Orthorhombic MgHg2S2Se from first principles

MgHg2S2Se was modelled from CdHg2S2Se (Cmc21) by replacing Cd by Mg.

We optimised the atoms and lattice with plane-wave HSE06 in VASP, keeping the symmetry. For comparison we relaxed it with r2SCAN (VASP) and the machine-learned potential PET-OMat-S.

Computing times, on virtual CPUs of a shared Intel Xeon server
Method | k-points | One run
HSE06 (VASP) | 3×3×3 | 5.8 min on 16 CPUs
r2SCAN (VASP) | 4×4×4 | 3.8 min on 4 CPUs
TPSSh (VASP) | 2×2×2 | 3.3 min on 4 CPUs
PET-OMat-S | n/a | under 1 s on 1 CPU
One run is the wall time to compute the 12-atom cell from scratch, at fixed geometry with those k-points, plus any analysis of its bands, orbitals and charges, which differs between methods. Semilocal runs correct the energies, forces and stresses of HSE06 (VASP) for a coarse k-mesh, and a single run's time leaves them out.

Spin-orbit coupling is left out of the properties listed below, though the crystal holds Hg. The formation energy's elemental references include the S8 molecule. The HSE06 k-mesh is coarse, which can put its gap about 0.05 eV off.

Property | HSE06 | r2SCAN | PET-OMat-S
Band gap (eV) | 1.53 | 0.98 | n/a
Formation energy (eV/atom) | −0.646 | −0.649 | −0.531
Volume per atom (Å³) | 26.01 | 26.04 | 26.84
Bulk modulus (GPa) | n/a | n/a | 48

In HSE06 the gap is direct; the valence edge is mainly S p and Se p; the conduction edge is mainly Hg s and S s. PBEsol in the program Quantum ESPRESSO disagrees on the band gap, giving 0.51 eV. Local-orbital LDA in the program SIESTA disagrees on the band gap, giving 0.57 eV.

At 0 K, PET-OMat-S finds no imaginary vibration in a supercell of 24 atoms.

The crystal is orthorhombic (Cmc21). Its primitive cell in fractional coordinates:
a, b, c = 7.241, 7.241, 6.859 Å; α, β, γ = 90°, 90°, 60.21°
S 0.9955 0.3312 0.3757
S 0.0045 0.6688 0.8757
S 0.6688 0.0045 0.3757
S 0.3312 0.9955 0.8757
Se 0.6563 0.3437 0.8589
Se 0.3437 0.6563 0.3589
Mg 0.6783 0.3217 0.4839
Mg 0.3217 0.6783 0.9839
Hg 0.0031 0.3349 0.001
Hg 0.9969 0.6651 0.501
Hg 0.6651 0.9969 0.001
Hg 0.3349 0.0031 0.501